Relaxed structures: Sr3In2As4

One point defect at a time was put into Sr3In2As4: Sr vacancy (10-fold site); Sr vacancy (5-fold site); In vacancy. The perfect cell has 27 atoms. Its lattice was held, and the atoms relaxed.

Sr3In2As4 (C2/m), relaxed in r2SCAN:
{"group": "C2/m", "cell": {"a": 14.731, "b": 4.383, "c": 11.206, "beta": 130.05}, "sites": [["As", "4i", 0.0918, 0, 0.3616], ["As", "4i", 0.1935, 0.5, 0.1092], ["In", "4i", 0.199, 0.5, 0.3447], ["Sr", "2a", 0, 0, 0], ["Sr", "4i", 0.1201, 0.5, 0.7846]]}

A neutral Sr vacancy (10-fold site) in Sr3In2As4 (C2/m), 27-atom cell, relaxed in r2SCAN:
{"group": "C2/m", "cell": {"a": 14.731, "b": 13.149, "c": 11.206, "beta": 130.05}, "sites": [["As", "4i", 0.0985, 0, 0.3746], ["As", "4i", 0.1905, 0.5, 0.099], ["As", "8j", 0.0928, 0.3337, 0.358], ["As", "8j", 0.2011, 0.1713, 0.1166], ["In", "4i", 0.1967, 0.5, 0.3357], ["In", "8j", 0.1983, 0.1619, 0.3431], ["Sr", "4g", 0, 0.3296, 0], ["Sr", "4i", 0.1158, 0.5, 0.774], ["Sr", "8j", 0.1119, 0.1625, 0.7849]]}

A neutral Sr vacancy (10-fold site) in Sr3In2As4 (C2/m), 27-atom cell, relaxed in PBEsol:
{"group": "C2/m", "cell": {"a": 14.443, "b": 13.017, "c": 10.859, "beta": 128.97}, "sites": [["As", "4i", 0.096, 0, 0.3856], ["As", "4i", 0.1862, 0.5, 0.0898], ["As", "8j", 0.0906, 0.3337, 0.3665], ["As", "8j", 0.1952, 0.1699, 0.1062], ["In", "4i", 0.1896, 0.5, 0.3314], ["In", "8j", 0.1914, 0.1614, 0.3393], ["Sr", "4g", 0, 0.3297, 0], ["Sr", "4i", 0.1184, 0.5, 0.7651], ["Sr", "8j", 0.1145, 0.1629, 0.7751]]}

A neutral Sr vacancy (5-fold site) in Sr3In2As4 (C2/m), 27-atom cell, spin-polarized, relaxed in r2SCAN:
26
Lattice="7.3653 -6.5747 0.0133 -7.3653 -6.5747 -0.0133 -0.1392 6.5747 -8.5787" pbc="T T T"
Sr -0.183 -2.168 -8.567
Sr 7.211 0 -8.564
Sr -0.183 2.168 -8.567
As 1.924 -4.422 -7.655
As -5.441 -2.153 -7.668
As 1.94 0 -7.646
Sr -3.436 -4.323 -6.702
Sr 3.93 -2.252 -6.689
In 0.348 -4.373 -5.606
In -7.017 -2.201 -5.619
In 0.246 0 -5.643
As -1.356 -6.575 -5.521
As -1.354 -2.226 -5.481
As -1.354 2.226 -5.481
As 1.268 -8.771 -3.059
As 1.268 -4.378 -3.059
As 1.236 0 -3.101
In -0.478 -6.575 -2.965
In 6.929 -4.359 -2.951
In -0.437 -2.215 -2.964
Sr 3.333 -6.575 -1.964
Sr -4.052 -4.415 -1.871
Sr 3.314 -2.16 -1.858
As -2.051 -6.575 -0.923
As 5.291 -4.378 -0.931
As -2.074 -2.197 -0.944

A neutral Sr vacancy (5-fold site) in Sr3In2As4 (C2/m), 27-atom cell, spin-polarized, relaxed in PBEsol:
26
Lattice="7.2206 -6.5085 0.1157 -7.2206 -6.5085 -0.1157 -0.2561 6.5085 -8.4476" pbc="T T T"
Sr -0.287 -2.164 -8.432
Sr -0.287 2.164 -8.432
Sr 6.948 0 -8.327
As -5.416 -2.109 -7.691
As 1.805 -4.399 -7.575
As 1.802 0 -7.579
Sr -3.544 -4.28 -6.579
Sr 3.677 -2.228 -6.463
In -7.003 -2.171 -5.652
In 0.11 0 -5.583
In 0.218 -4.338 -5.536
As -1.493 -6.508 -5.387
As -1.485 -2.203 -5.363
As -1.485 2.203 -5.363
As 1.252 0 -3.101
As 1.263 -8.678 -3.037
As 1.263 -4.339 -3.037
In -0.491 -6.508 -2.864
In -0.419 -2.19 -2.901
In 6.802 -4.319 -2.786
Sr 3.315 -6.508 -1.973
Sr -3.925 -4.362 -1.985
Sr 3.296 -2.147 -1.87
As -2.061 -2.169 -0.894
As -2.062 -6.508 -0.799
As 5.159 -4.339 -0.778

A neutral In vacancy in Sr3In2As4 (C2/m), 27-atom cell, relaxed in r2SCAN:
26
Lattice="7.3653 -6.5747 0.0133 -7.3653 -6.5747 -0.0133 -0.1392 6.5747 -8.5787" pbc="T T T"
As -5.435 -2.192 -7.652
As 1.879 -4.374 -7.622
As 1.879 -0.009 -7.622
Sr -3.455 -4.401 -6.7
Sr -3.455 0.018 -6.7
Sr 3.854 -2.192 -6.569
In -7.087 -2.192 -5.646
As -1.467 -2.192 -5.562
As -1.377 -6.568 -5.502
In 0.271 -4.263 -5.512
In 0.271 -0.12 -5.512
As -1.377 2.184 -5.502
As 1.229 -8.766 -3.098
As 1.377 -4.527 -3.109
As 1.377 0.144 -3.109
In -0.393 -6.55 -2.981
In 6.972 -4.408 -2.968
Sr 3.364 -6.649 -1.917
Sr -4.001 -4.309 -1.931
Sr 3.209 -2.192 -1.908
As -2.079 -6.57 -0.98
As 5.287 -4.388 -0.967
As -2.103 -2.192 -0.811
Sr 0.004 -4.362 -0.06
Sr 0.004 -0.021 -0.06
Sr -0.04 -8.766 -0.011

A neutral In vacancy in Sr3In2As4 (C2/m), 27-atom cell, relaxed in PBEsol:
26
Lattice="7.2206 -6.5085 0.1157 -7.2206 -6.5085 -0.1157 -0.2561 6.5085 -8.4476" pbc="T T T"
As -5.418 -2.169 -7.672
As 1.737 -4.315 -7.552
As 1.737 -0.024 -7.552
Sr -3.574 -4.375 -6.555
Sr -3.574 0.036 -6.555
Sr 3.588 -2.169 -6.313
In -7.08 -2.169 -5.681
As -1.5 -6.5 -5.382
In 0.132 -4.212 -5.439
As -1.625 -2.169 -5.415
In 0.132 -0.127 -5.439
As -1.5 2.161 -5.382
As 1.243 -8.678 -3.088
As 1.42 -4.479 -3.127
As 1.42 0.14 -3.127
In -0.363 -6.478 -2.919
In 6.857 -4.37 -2.803
Sr -3.86 -4.255 -2.04
Sr 3.361 -6.592 -1.924
Sr 3.214 -2.169 -1.9
As -2.056 -6.492 -0.925
As 5.165 -4.356 -0.809
As -2.089 -2.169 -0.739
Sr 0.014 -4.318 -0.062
Sr 0.014 -0.021 -0.062
Sr -0.059 -8.678 -0.01
